Crystal record: Hf2FeSi (Pmmn)

Hf2FeSi was derived from Hf2FeSi (Cmcm) by relaxing it anew from a structure of space group Pmmn.

We optimised the atoms and lattice with plane-wave r2SCAN in our DFT code, keeping the symmetry. For comparison we relaxed it with the hybrid HSE06 (our DFT code), PBEsol (our DFT code) and the machine-learned potential MACE-MPA-0.

Computing times, on virtual CPUs of a shared AMD EPYC server
Method | k-points | One run
r2SCAN (our DFT code) | 11×10×4 | 2.2 min on 2 CPUs
r2SCAN (VASP) | 11×10×4 | not given
PBEsol (our DFT code) | 11×10×4 | 75 s on 2 CPUs
TM (VASP) | 11×10×4 | not given
r2SCAN+rVV10 (our DFT code) | 11×10×4 | 77 s on 2 CPUs
HSE06 (our DFT code) | 9×8×3 | 62 s on 12 CPUs
MACE-MPA-0 | n/a | under 1 s on 1 CPU
PBEsol+DMFT (w2dynamics) | 10×10×4 | not given
One run is the wall time to compute the 8-atom cell from scratch, at fixed geometry with those k-points, plus any analysis of its bands, orbitals and charges, which differs between methods. DMFT's k-points and times are for primitive cells, which can have fewer atoms, and one run covers its bands and all the iterations of its loop.

r2SCAN tends to overstate a metal's moments. HSE06 tends to make a metal's bands too wide and its moments too large, so a GGA is often nearer to measurement. The density of states is a broadened average over interpolated bands, and can be 20% or more from the value at the Fermi level itself. The spins were started parallel, and another order may lie lower.

The crystal is orthorhombic (Pmmn). Its primitive cell in extended XYZ format, in Å:
8
Lattice="3.5619 0 0 0 3.8237 0 0 0 9.9565" pbc="T T T"
Si 0 1.912 6.711
Si 1.781 0 3.246
Fe 0 0 8.223
Fe 1.781 1.912 1.734
Hf 0 0 1.058
Hf 1.781 1.912 8.899
Hf 0 1.912 3.924
Hf 1.781 0 6.032

Property | r2SCAN | HSE06 | PBEsol | MACE-MPA-0
Formation energy (eV/atom) | −0.487 | n/a | −0.612 | −0.572
Spin moment per atom (μB) | 0.32 | 0.48 | 0.04 | n/a
Volume per atom (Å³) | 16.95 | n/a | 16.21 | 16.72
Bulk modulus (GPa) | n/a | n/a | n/a | 136
Density of states at E_F (states/eV per atom) | 0.76 | 0.45 | 0.80 | n/a

It has no band gap in r2SCAN, and the states at the Fermi level are mainly Hf d and Fe d. It has none in HSE06 either. Dynamical mean-field theory (PBEsol+DMFT in w2dynamics; U = 6.6 eV and J = 0.82 eV on Fe d) describes the paramagnet at 600 K. Such results depend on U and J. The paramagnet is a Fermi liquid. It has a mass enhancement of 1.3 and no large unscreened d moment.

At 0 K, MACE-MPA-0 finds it unstable, with imaginary vibration in a supercell of 32 atoms (down to 65i cm⁻¹). In r2SCAN another structure, of space group Cmcm, lies 23 meV/atom lower.